Relaxed structures: CoAsS

In CoAsS, a fraction x of the As atoms was replaced by Sb. Every composition used one cell of 12 atoms with 4 of these sites, and the atoms and the lattice relaxed.

CoAsS (Pca21), relaxed in MS1 (VASP):
{"group": "Pca2_1", "cell": {"a": 5.563, "b": 5.572, "c": 5.556}, "sites": [["As", "4a", 0.1208, 0.6297, 0.1172], ["Co", "4a", 0.006, 0.2398, 0.9991], ["S", "4a", 0.1162, 0.1317, 0.3804]]}

CoAsS (Pca21), relaxed in SCAN0 (VASP):
{"group": "Pca2_1", "cell": {"a": 5.547, "b": 5.555, "c": 5.539}, "sites": [["As", "4a", 0.1189, 0.6312, 0.1157], ["Co", "4a", 0.0044, 0.2416, 0.9988], ["S", "4a", 0.1148, 0.1334, 0.3821]]}

CoAsS (Pca21), relaxed in LDA (CP2K):
{"group": "Pca2_1", "cell": {"a": 5.466, "b": 5.472, "c": 5.46}, "sites": [["As", "4a", 0.1231, 0.6283, 0.1193], ["Co", "4a", 0.0086, 0.237, 0.0001], ["S", "4a", 0.1191, 0.1281, 0.3773]]}

Co4SbAs3S4 (P1), relaxed in PBEsol (our DFT code):
12
Lattice="5.5722 0.0298 -0.029 0.0298 5.5733 0.0306 -0.029 0.0305 5.5661" pbc="T T T"
As 3.487 2.071 0.639
Sb 0.722 3.484 0.707
S 0.64 0.719 2.117
S 3.465 4.894 2.108
Co 2.731 1.367 2.766
Co 5.52 4.312 2.84
As 4.875 2.119 3.429
As 2.128 3.553 3.467
S 4.864 4.953 4.844
S 2.095 0.756 4.874
Co -0.001 1.294 5.551
Co 2.883 4.311 5.556

Co4SbAs3S4 (P1), relaxed in r2SCAN (our DFT code):
12
Lattice="5.6373 0.021 -0.0202 0.021 5.6394 0.0217 -0.0202 0.0217 5.6314" pbc="T T T"
As 3.509 2.083 0.638
Sb 0.71 3.533 0.697
S 3.494 4.928 2.145
S 0.639 0.737 2.157
Co 2.785 1.39 2.801
Co 5.597 4.332 2.872
As 4.951 2.12 3.467
As 2.164 3.595 3.492
S 4.93 4.983 4.914
S 2.137 0.765 4.951
Co -0.012 1.318 5.61
Co 2.904 4.331 5.612

Co4SbAs3S4 (P1), relaxed in r2SCAN+rVV10 (our DFT code):
12
Lattice="5.6177 0.0221 -0.0213 0.0221 5.6203 0.0225 -0.0213 0.0225 5.6119" pbc="T T T"
As 3.5 2.078 0.638
Sb 0.711 3.52 0.697
S 0.638 0.733 2.147
S 3.483 4.914 2.136
Co 2.773 1.384 2.79
Co 5.577 4.321 2.861
As 4.931 2.116 3.455
As 2.155 3.582 3.481
S 2.127 0.762 4.931
S 4.912 4.969 4.895
Co -0.011 1.313 5.591
Co 2.895 4.319 5.593

Co4SbAs3S4 (P1), relaxed in MS1 (VASP):
12
Lattice="5.6367 0.0179 -0.0172 0.0179 5.6431 0.0181 -0.0172 0.0181 5.6307" pbc="T T T"
As 3.515 2.087 0.639
Sb 0.716 3.528 0.698
S 3.485 4.921 2.143
S 0.631 0.742 2.156
Co 2.778 1.381 2.802
Co 5.59 4.335 2.866
As 4.947 2.121 3.469
As 2.157 3.592 3.49
S 4.937 4.976 4.913
S 2.146 0.765 4.954
Co -0.002 1.313 5.608
Co 2.906 4.333 5.609

Co4SbAs3S4 (P1), relaxed in LDA (CP2K):
12
Lattice="5.5415 0.0301 -0.029 0.0301 5.5466 0.0307 -0.029 0.0307 5.5348" pbc="T T T"
As 3.472 2.062 0.637
Sb 0.721 3.465 0.702
S 0.636 0.713 2.106
S 3.447 4.875 2.094
Co 2.711 1.355 2.753
Co 5.485 4.297 2.824
As 4.843 2.112 3.411
As 2.114 3.534 3.448
S 2.084 0.75 4.843
S 4.839 4.932 4.815
Co 0.004 1.283 5.521
Co 2.872 4.296 5.526

Co2SbAsS2 (P21), relaxed in HSE06 (our DFT code):
{"group": "P2_1", "cell": {"a": 5.687, "b": 5.687, "c": 5.696, "beta": 90.64}, "sites": [["As", "2a", 0.382, 0.6159, 0.3624], ["Co", "2a", 0.0045, 0.0063, 0.7738], ["Co", "2a", 0.4842, 0.4947, 0.7611], ["S", "2a", 0.1214, 0.3747, 0.8769], ["S", "2a", 0.3828, 0.881, 0.8691], ["Sb", "2a", 0.1246, 0.1209, 0.3746]]}

Co2SbAsS2 (P21), relaxed in PBEsol (our DFT code):
{"group": "P2_1", "cell": {"a": 5.639, "b": 5.636, "c": 5.642, "beta": 91.11}, "sites": [["As", "2a", 0.3785, 0.1186, 0.3642], ["Co", "2a", 0.0072, 0.5075, 0.7773], ["Co", "2a", 0.4805, 0.9948, 0.7633], ["S", "2a", 0.1241, 0.8725, 0.8802], ["S", "2a", 0.3801, 0.3767, 0.873], ["Sb", "2a", 0.1284, 0.6233, 0.377]]}

Co2SbAsS2 (P21), relaxed in r2SCAN (our DFT code):
{"group": "P2_1", "cell": {"a": 5.704, "b": 5.703, "c": 5.711, "beta": 90.76}, "sites": [["As", "2a", 0.3814, 0.1162, 0.363], ["Co", "2a", 0.004, 0.507, 0.7737], ["Co", "2a", 0.4839, 0.994, 0.7606], ["S", "2a", 0.1223, 0.8747, 0.878], ["S", "2a", 0.3815, 0.3798, 0.8706], ["Sb", "2a", 0.1253, 0.6217, 0.375]]}

Co2SbAsS2 (P21), relaxed in r2SCAN+rVV10 (our DFT code):
{"group": "P2_1", "cell": {"a": 5.684, "b": 5.683, "c": 5.691, "beta": 90.81}, "sites": [["As", "2a", 0.381, 0.1166, 0.3633], ["Co", "2a", 0.0044, 0.507, 0.7741], ["Co", "2a", 0.4835, 0.9941, 0.7608], ["S", "2a", 0.1225, 0.8744, 0.8783], ["S", "2a", 0.3813, 0.3794, 0.8709], ["Sb", "2a", 0.1258, 0.6219, 0.3753]]}

Co2SbAsS2 (P21), relaxed in MS1 (VASP):
{"group": "P2_1", "cell": {"a": 5.703, "b": 5.702, "c": 5.713, "beta": 90.64}, "sites": [["As", "2a", 0.3801, 0.1162, 0.3635], ["Co", "2a", 0.0053, 0.5062, 0.7743], ["Co", "2a", 0.4831, 0.9941, 0.7614], ["S", "2a", 0.1207, 0.8746, 0.8772], ["S", "2a", 0.3827, 0.38, 0.8695], ["Sb", "2a", 0.1265, 0.6224, 0.3766]]}

Co2SbAsS2 (P21), relaxed in SCAN0 (VASP):
{"group": "P2_1", "cell": {"a": 5.685, "b": 5.684, "c": 5.701, "beta": 90.41}, "sites": [["As", "2a", 0.3826, 0.115, 0.3621], ["Co", "2a", 0.0039, 0.5058, 0.7729], ["Co", "2a", 0.4855, 0.9943, 0.7598], ["S", "2a", 0.1201, 0.8753, 0.8757], ["S", "2a", 0.3845, 0.3826, 0.868], ["Sb", "2a", 0.1237, 0.6205, 0.3746]]}

Co2SbAsS2 (P21), relaxed in LDA (CP2K):
{"group": "P2_1", "cell": {"a": 5.61, "b": 5.606, "c": 5.62, "beta": 91.13}, "sites": [["As", "2a", 0.3781, 0.1186, 0.3641], ["Co", "2a", 0.0083, 0.5077, 0.7783], ["Co", "2a", 0.4795, 0.9951, 0.7645], ["S", "2a", 0.1237, 0.8727, 0.8807], ["S", "2a", 0.38, 0.376, 0.8741], ["Sb", "2a", 0.1295, 0.6234, 0.3774]]}

Co4Sb3AsS4 (P1), relaxed in PBEsol (our DFT code):
12
Lattice="5.7114 -0.0245 -0.0222 -0.0245 5.6994 0.0245 -0.0222 0.0245 5.7094" pbc="T T T"
Co 2.938 4.431 0.034
Sb 3.579 2.106 0.685
Sb 0.688 3.605 0.714
S 3.537 5.012 2.133
S 0.661 0.721 2.166
Co 2.793 1.28 2.883
Co 5.555 4.359 2.891
As 4.99 2.077 3.522
Sb 2.123 3.574 3.575
S 2.12 0.698 4.97
S 4.942 5.017 4.964
Co 0.06 1.316 5.658

Co4Sb3AsS4 (P1), relaxed in r2SCAN (our DFT code):
12
Lattice="5.7792 -0.0164 -0.0145 -0.0164 5.7703 0.0165 -0.0145 0.0165 5.7789" pbc="T T T"
Co 2.961 4.469 0.025
Sb 3.609 2.131 0.686
Sb 0.689 3.653 0.704
S 0.662 0.742 2.213
S 3.581 5.064 2.169
Co 2.855 1.317 2.919
Co 5.651 4.4 2.922
As 5.073 2.096 3.558
Sb 2.172 3.628 3.605
S 2.164 0.714 5.049
S 5.022 5.066 5.04
Co 0.049 1.342 5.719

Co4Sb3AsS4 (P1), relaxed in r2SCAN+rVV10 (our DFT code):
12
Lattice="5.7575 -0.0176 -0.016 -0.0176 5.7491 0.0177 -0.016 0.0177 5.7568" pbc="T T T"
Co 2.951 4.454 0.026
Sb 3.598 2.124 0.684
Sb 0.688 3.639 0.704
S 0.661 0.738 2.201
S 3.567 5.047 2.159
Co 2.841 1.31 2.908
Co 5.626 4.384 2.911
As 5.05 2.09 3.545
Sb 2.16 3.613 3.593
S 2.153 0.711 5.027
S 5 5.049 5.019
Co 0.05 1.336 5.699

Co4Sb3AsS4 (P1), relaxed in MS1 (VASP):
12
Lattice="5.7747 -0.0139 -0.0127 -0.0139 5.7728 0.0138 -0.0127 0.0138 5.7711" pbc="T T T"
Co 2.968 4.477 0.021
Sb 3.615 2.143 0.687
Sb 0.701 3.647 0.704
S 0.654 0.749 2.208
S 3.572 5.061 2.163
Co 2.845 1.313 2.913
Co 5.646 4.41 2.914
As 5.065 2.101 3.553
Sb 2.165 3.62 3.602
S 2.172 0.715 5.042
S 5.029 5.064 5.033
Co 0.059 1.336 5.716

Co4Sb3AsS4 (P1), relaxed in LDA (CP2K):
12
Lattice="5.6841 -0.025 -0.0217 -0.0249 5.6813 0.024 -0.0217 0.024 5.6824" pbc="T T T"
Co 2.929 4.422 0.034
Sb 3.566 2.099 0.682
Sb 0.684 3.593 0.708
S 3.52 5.001 2.123
S 0.659 0.713 2.156
Co 2.775 1.268 2.872
Co 5.524 4.353 2.877
As 4.963 2.069 3.506
Sb 2.11 3.561 3.556
S 2.112 0.691 4.946
S 4.918 5.007 4.938
Co 0.066 1.304 5.634

CoSbS (Pca21), relaxed in HSE06 (our DFT code):
{"group": "Pca2_1", "cell": {"a": 5.826, "b": 5.812, "c": 5.828}, "sites": [["Co", "4a", 0.0147, 0.2255, 0.002], ["S", "4a", 0.1226, 0.1228, 0.3747], ["Sb", "4a", 0.1218, 0.6327, 0.12]]}

CoSbS (Pca21), relaxed in PBEsol (our DFT code):
{"group": "Pca2_1", "cell": {"a": 5.776, "b": 5.757, "c": 5.776}, "sites": [["Co", "4a", 0.0185, 0.2223, 0.0028], ["S", "4a", 0.1251, 0.1193, 0.3714], ["Sb", "4a", 0.1246, 0.6313, 0.1225]]}

CoSbS (Pca21), relaxed in r2SCAN (our DFT code):
{"group": "Pca2_1", "cell": {"a": 5.846, "b": 5.83, "c": 5.848}, "sites": [["Co", "4a", 0.015, 0.226, 0.0019], ["S", "4a", 0.1234, 0.1214, 0.3742], ["Sb", "4a", 0.1224, 0.6322, 0.1206]]}

CoSbS (Pca21), relaxed in r2SCAN+rVV10 (our DFT code):
{"group": "Pca2_1", "cell": {"a": 5.823, "b": 5.808, "c": 5.824}, "sites": [["Co", "4a", 0.0153, 0.2256, 0.002], ["S", "4a", 0.1237, 0.1212, 0.3738], ["Sb", "4a", 0.1227, 0.632, 0.1209]]}

CoSbS (Pca21), relaxed in MS1 (VASP):
{"group": "Pca2_1", "cell": {"a": 5.838, "b": 5.831, "c": 5.835}, "sites": [["Co", "4a", 0.0164, 0.2249, 0.0016], ["S", "4a", 0.1221, 0.122, 0.374], ["Sb", "4a", 0.1239, 0.6306, 0.1211]]}

CoSbS (Pca21), relaxed in SCAN0 (VASP):
{"group": "Pca2_1", "cell": {"a": 5.823, "b": 5.816, "c": 5.825}, "sites": [["Co", "4a", 0.0137, 0.2263, 0.0017], ["S", "4a", 0.1214, 0.1234, 0.3755], ["Sb", "4a", 0.1215, 0.6325, 0.1195]]}

CoSbS (Pca21), relaxed in LDA (CP2K):
{"group": "Pca2_1", "cell": {"a": 5.752, "b": 5.743, "c": 5.752}, "sites": [["Co", "4a", 0.0195, 0.221, 0.0031], ["S", "4a", 0.1251, 0.1183, 0.3714], ["Sb", "4a", 0.125, 0.6313, 0.1222]]}
